ErCo9Ge2 (I41/amd)

The starting structure is that of SmCo9Si2 (I41/amd), with Sm replaced by Er, and Si replaced by Ge.

VASP relaxed the atoms and the lattice in PBE, with PBE PAW potentials (Co, Ge_d, Er_3), a 520 eV cutoff, Gaussian smearing of 0.1 eV and 5×5×5 k-points along the computed cell's own vectors. The spins are collinear and spin–orbit coupling is left out, so no moment has an orbital part. An atom's moment is the part within a sphere round it, so the atoms' moments needn't add up to the cell's. In a test, such moments on V to Ni lay typically 0.2 to 0.4 μB from measured ordered moments.

Computing times, on virtual CPUs of a shared Intel Xeon server
Method | k-points | Work | Runs | Total CPU time
PBE (VASP) | 5×5×5 | 1 cell of 24 atoms, relaxed | 2 | 1.7 h
A total includes any relaxation, mostly from another method's geometry, and further runs for band edges, spin states, other properties or references, whose cells and meshes can differ.

The 4f electrons of Er are frozen in the core, as in Er³⁺, so no computed moment includes theirs. By Hund's rules the free ion has 9 μB, from spin and orbit together, and a crystal's field can lower that. The PBE formation energy is against the pure elements, each relaxed by the same method, and has no fitted corrections. In a test on known compounds, such values lay typically 0.05 eV per atom from measured enthalpies, and over 0.18 in one case of ten. It doesn't show whether the crystal is stable against other compounds.

The crystal is tetragonal, I41/amd (No. 141, origin choice 1), with a = 9.739 Å, c = 6.387 Å. These and the sites are of the conventional cell, and the computed one has 24 atoms.

Element | Site | Position | Spin moment in PBE, without the 4f electrons of Er (μB)
Co | 4a | 0, 0, 0 | 0.92
Co | 32i | 0.2090, 0.1227, 0.1969 | 1.21
Ge | 8c | 0, 1/4, 0.1250 | −0.08
Er | 4b | 0, 0, 1/2 | −0.24

Net spin moment of the 24-atom cell, without the 4f electrons of Er: PBE gives 20.07 μB
Formation energy: PBE gives −0.164 eV/atom
Volume: PBE gives 12.62 Å³ per atom

In PBE the state given has parallel spins, and no gap or one of under 0.1 eV. Its spins started with sizes of 2.5 μB on Co. The crystal was relaxed from a start with parallel spins. No other order was tried, so the true one is left open. The relaxation kept the symmetry of the atoms and their starting spins. Any distortions of under 0.02 Å were then averaged out.